Computed properties of Ta2Pd3RhAl2 (I4mm)

This crystal was built from TaRh2Al (P4/mmm) by replacing 75% of the Rh by Pd in an ordered pattern.

Our DFT code relaxed the cell in r2SCAN, with our DFT code's soft PAW datasets, plane waves to 500 eV, Gaussian smearing of 0.1 eV. A copy was also relaxed with PBEsol (our DFT code), the machine-learned potential PET-OMAD-S and SCAN+rVV10 (VASP).

Computing times, on virtual CPUs of a shared AMD EPYC server
Method | k-points | One run
r2SCAN (our DFT code) | 10×10×10 | 2 min on 1 CPU
PBEsol (our DFT code) | 10×10×10 | 77 s on 1 CPU
SCAN+rVV10 (VASP) | 10×10×10 | not given
PET-OMAD-S | n/a | under 1 s on 1 CPU
One run is the wall time to compute the 8-atom cell from scratch, at fixed geometry with those k-points, plus any analysis of its bands, orbitals and charges, which differs between methods.

SCAN+rVV10 is the meta-GGA SCAN with nonlocal correlation for dispersion forces. The density of states is a broadened average over interpolated bands, and can be 20% or more from the value at the Fermi level itself.

The crystal is tetragonal (I4mm). Its primitive cell in extended XYZ format, in Å:
8
Lattice="-2.8814 2.8814 0 -2.8814 -2.8814 0 2.8814 0 7.1625" pbc="T T T"
Al -1.441 -1.441 3.608
Al -1.441 1.441 3.608
Pd 0 0 2.011
Pd -2.881 0 1.979
Pd -2.881 0 5.154
Rh 0 0 5.196
Ta -1.441 1.441 7.128
Ta -1.441 -1.441 7.128

Formation energy (eV/atom): r2SCAN gives −0.664, PBEsol gives −0.667, PET-OMAD-S gives −0.653, SCAN+rVV10 gives −0.760
Volume per atom (Å³): r2SCAN gives 14.87, PBEsol gives 14.68, PET-OMAD-S gives 14.69, SCAN+rVV10 gives 14.52
Bulk modulus (GPa): PBEsol gives 211, PET-OMAD-S gives 192
Density of states within 0.4 eV of E_F (states/eV per atom): r2SCAN gives 0.50, PBEsol gives 0.53, SCAN+rVV10 gives 0.48
Shear modulus (GPa): PBEsol gives 88, PET-OMAD-S gives 82
Debye temperature from elasticity (K): PBEsol gives 370, PET-OMAD-S gives 358

It has no band gap in r2SCAN, and the states at the Fermi level are mainly Ta d and Pd d.

At 0 K, r2SCAN finds no imaginary vibration at the zone centre. Its r2SCAN energy of mixing from TaRh2Al and TaPd2Al in the P4/mmm structure is −6 meV/atom.